Relaxed structures: MgAu5Ag2

In MgAu5Ag2, every Ag atom was replaced by Zn or Hg. Each began in the structure of MgAu5Ag2, and the atoms and the lattice relaxed within its symmetry.

MgAu5Ag2 (I4/mmm), relaxed in PBEsol (VASP):
{"group": "I4/mmm", "cell": {"a": 4.033, "c": 16.527}, "sites": [["Ag", "4e", 0, 0, 0.252], ["Au", "2b", 0, 0, 0.5], ["Au", "8g", 0, 0.5, 0.1241], ["Mg", "2a", 0, 0, 0]]}

MgAu5Ag2 (I4/mmm), relaxed in vdW-DF3-opt2 (Quantum ESPRESSO):
{"group": "I4/mmm", "cell": {"a": 4.071, "c": 16.681}, "sites": [["Ag", "4e", 0, 0, 0.2519], ["Au", "2b", 0, 0, 0.5], ["Au", "8g", 0, 0.5, 0.1237], ["Mg", "2a", 0, 0, 0]]}

MgAu5Zn2 (I4/mmm), relaxed in vdW-DF3-opt2 (Quantum ESPRESSO):
{"group": "I4/mmm", "cell": {"a": 4.269, "c": 14.481}, "sites": [["Au", "2b", 0, 0, 0.5], ["Au", "8g", 0, 0.5, 0.1346], ["Mg", "2a", 0, 0, 0], ["Zn", "4e", 0, 0, 0.2521]]}

MgAu5Hg2 (I4/mmm), unstable to distortion according to a learned potential, relaxed in vdW-DF3-opt2 (Quantum ESPRESSO):
{"group": "I4/mmm", "cell": {"a": 4.21, "c": 16.663}, "sites": [["Au", "2b", 0, 0, 0.5], ["Au", "8g", 0, 0.5, 0.1169], ["Hg", "4e", 0, 0, 0.2533], ["Mg", "2a", 0, 0, 0]]}

MgAu5Hg2 (I4/mmm), unstable to distortion according to a learned potential, relaxed in r2SCAN (VASP):
{"group": "I4/mmm", "cell": {"a": 4.212, "c": 16.733}, "sites": [["Au", "2b", 0, 0, 0.5], ["Au", "8g", 0, 0.5, 0.1161], ["Hg", "4e", 0, 0, 0.2537], ["Mg", "2a", 0, 0, 0]]}

MgAu5Zn2 (I4/mmm), held on the lattice of MgAu5Ag2, relaxed in PBEsol (VASP):
{"group": "I4/mmm", "cell": {"a": 4.033, "c": 16.527}, "sites": [["Au", "2b", 0, 0, 0.5], ["Au", "8g", 0, 0.5, 0.133], ["Mg", "2a", 0, 0, 0], ["Zn", "4e", 0, 0, 0.2518]]}

MgAu5Zn2 (I4/mmm), held on the lattice of MgAu5Ag2, relaxed in vdW-DF3-opt2 (Quantum ESPRESSO):
{"group": "I4/mmm", "cell": {"a": 4.071, "c": 16.682}, "sites": [["Au", "2b", 0, 0, 0.5], ["Au", "8g", 0, 0.5, 0.1331], ["Mg", "2a", 0, 0, 0], ["Zn", "4e", 0, 0, 0.2518]]}
